Relaxed structures: TiTa6W

In TiTa6W, a fraction x of the Ti atoms was replaced by Zr. Every composition used one cell of 16 atoms with 2 of these sites, and the atoms and the lattice relaxed.

TiTa6W (Pm-3), relaxed in r2SCAN (VASP):
{"group": "Pm-3", "cell": {"a": 5.236}, "sites": [["Ta", "6f", 0, 0.5, 0.2517], ["Ti", "1a", 0, 0, 0], ["W", "1b", 0.5, 0.5, 0.5]]}

TiTa6W (Pm-3), relaxed in PBEsol (VASP):
{"group": "Pm-3", "cell": {"a": 5.197}, "sites": [["Ta", "6f", 0, 0.5, 0.2517], ["Ti", "1a", 0, 0, 0], ["W", "1b", 0.5, 0.5, 0.5]]}

TiTa6W (Pm-3), relaxed in SCAN+rVV10 (VASP):
{"group": "Pm-3", "cell": {"a": 5.181}, "sites": [["Ta", "6f", 0, 0.5, 0.2521], ["Ti", "1a", 0, 0, 0], ["W", "1b", 0.5, 0.5, 0.5]]}

ZrTiTa12W2 (Fm-3), relaxed in PBEsol (VASP):
{"group": "Fm-3", "cell": {"a": 10.458}, "sites": [["Ta", "48h", 0, 0.2428, 0.3736], ["Ti", "4b", 0, 0, 0.5], ["W", "8c", 0.25, 0.25, 0.25], ["Zr", "4a", 0, 0, 0]]}

ZrTiTa12W2 (Fm-3), relaxed in SCAN+rVV10 (VASP):
{"group": "Fm-3", "cell": {"a": 10.43}, "sites": [["Ta", "48h", 0, 0.2423, 0.3734], ["Ti", "4b", 0, 0, 0.5], ["W", "8c", 0.25, 0.25, 0.25], ["Zr", "4a", 0, 0, 0]]}

ZrTa6W (Pm-3), relaxed in r2SCAN (VASP):
{"group": "Pm-3", "cell": {"a": 5.301}, "sites": [["Ta", "6f", 0, 0.5, 0.2541], ["W", "1b", 0.5, 0.5, 0.5], ["Zr", "1a", 0, 0, 0]]}

ZrTa6W (Pm-3), relaxed in PBEsol (VASP):
{"group": "Pm-3", "cell": {"a": 5.26}, "sites": [["Ta", "6f", 0, 0.5, 0.2543], ["W", "1b", 0.5, 0.5, 0.5], ["Zr", "1a", 0, 0, 0]]}

ZrTa6W (Pm-3), relaxed in SCAN+rVV10 (VASP):
{"group": "Pm-3", "cell": {"a": 5.246}, "sites": [["Ta", "6f", 0, 0.5, 0.2548], ["W", "1b", 0.5, 0.5, 0.5], ["Zr", "1a", 0, 0, 0]]}
